Crystal record: Zr2FeIr2CoAl2 (P-4m2)

Zr2FeIr2CoAl2 was modelled from Ti2FeIr2CoAl2 (P-4m2) by replacing Ti by Zr.

We optimised the atoms and lattice with plane-wave PBEsol in our DFT code, keeping the symmetry. We then ran r2SCAN (VASP) on the result. For comparison we relaxed it with the hybrid HSE06 (our DFT code) and the machine-learned potential MACE-MPA-0.

Computing times, on virtual CPUs of a shared Intel Xeon server
Method | k-points | One run
PBEsol (our DFT code) | 10×10×7 | 2.7 min on 2 CPUs
r2SCAN (VASP) | 10×10×7 | not given
HSE06 (our DFT code) | 8×8×6 | 2.8 min on 12 CPUs
MACE-MPA-0 | n/a | under 1 s on 1 CPU
PBEsol+DMFT (w2dynamics) | 10×10×6 | not given
One run is the wall time to compute the 8-atom cell from scratch, at fixed geometry with those k-points, plus any analysis of its bands, orbitals and charges, which differs between methods. DMFT's k-points and times are for primitive cells, which can have fewer atoms, and one run covers its bands and all the iterations of its loop.

HSE06 tends to make a metal's bands too wide and its moments too large, so a GGA is often nearer to measurement. The density of states is a broadened average over interpolated bands, and can be 20% or more from the value at the Fermi level itself. Bulk Zr2FeIr2CoAl2 was computed with parallel spins. At its relaxed geometry under PBEsol, the lower of two antiparallel starts ends about 30 meV per magnetic atom higher, and no other order was tried.

Formation energy (eV/atom): PBEsol gives −0.704, HSE06 gives −0.818, MACE-MPA-0 gives −0.664
Spin moment per atom (μB): PBEsol gives 0.10, HSE06 gives 0.12, r2SCAN gives 0.12
Volume per atom (Å³): PBEsol gives 14.63, HSE06 gives 14.94, MACE-MPA-0 gives 15.16
Bulk modulus (GPa): MACE-MPA-0 gives 176
Density of states at E_F (states/eV per atom): PBEsol gives 0.33, HSE06 gives 0.11, r2SCAN gives 0.16

It has no band gap in PBEsol. It has none in HSE06 either. Dynamical mean-field theory (PBEsol+DMFT in w2dynamics; U = 7.3 eV and J = 0.88 eV on Co d; U = 6.6 eV and J = 0.82 eV on Fe d) describes the paramagnet at 600 K. Such results depend on U and J. The paramagnet is a metal whose quasiparticles are damped, so its mass enhancement is rough. It has a mass enhancement of 1.9 and no large unscreened d moment.

At 0 K, MACE-MPA-0 finds no imaginary vibration in a supercell of 64 atoms.

The crystal is tetragonal (P-4m2). Its primitive cell in fractional coordinates:
a, b, c = 4.356, 4.356, 6.169 Å; α, β, γ = 90°, 90°, 90°
Al 0 0.5 0.7502
Al 0.5 0 0.2498
Zr 0 0.5 0.2498
Zr 0.5 0 0.7502
Fe 0 0 0
Co 0.5 0.5 0.5
Ir 0.5 0.5 0
Ir 0 0 0.5